Mn4CoPtNi2 (P4mm)

This crystal was derived from Fe4CoPtNi2 (P4mm; itself made from CoFe by substitution) by replacing Fe by Mn.

The geometry is from PBE (VASP, 500 eV cutoff) under symmetry constraints. Values from the machine-learned potential PET-OMat-S follow a separate relaxation.

Computing times, on virtual CPUs of a shared server
Method | k-points | One run
PBE (VASP) | 12×12×4 | 3.4 min on 8 CPUs
PET-OMat-S | n/a | under 1 s on 1 CPU
One run is the wall time to compute the 8-atom cell from scratch, at fixed geometry with those k-points, plus any analysis of its bands, orbitals and charges, which differs between methods.

The density of states is a broadened average over interpolated bands, and can be 20% or more from the value at the Fermi level itself. The formation energy's elemental references include antiferromagnetic fcc Mn. The spins were started parallel, and another order may lie lower.

Property | PBE | PET-OMat-S
Formation energy (eV/atom) | −0.113 | −0.133
Spin moment per atom (μB) | 2.25 | n/a
Volume per atom (Å³) | 12.99 | 12.86
Bulk modulus (GPa) | n/a | 160
Density of states at E_F (states/eV per atom) | 0.58 | n/a

It has no band gap in PBE, and the states at the Fermi level are mainly Mn d and Ni d.

At 0 K, PET-OMat-S finds no imaginary vibration in a supercell of 32 atoms.

The crystal is tetragonal (P4mm). Its primitive cell in JSON:
{"lattice_angstrom": [[2.9612, 0.0, 0.0], [0.0, 2.9612, 0.0], [0.0, 0.0, 11.8536]], "species": ["Mn", "Mn", "Mn", "Mn", "Co", "Ni", "Ni", "Pt"], "fractional": [[0.0, 0.0, 0.9855], [0.0, 0.0, 0.2676], [0.0, 0.0, 0.5022], [0.0, 0.0, 0.744], [0.5, 0.5, 0.3846], [0.5, 0.5, 0.6248], [0.5, 0.5, 0.8653], [0.5, 0.5, 0.1259]]}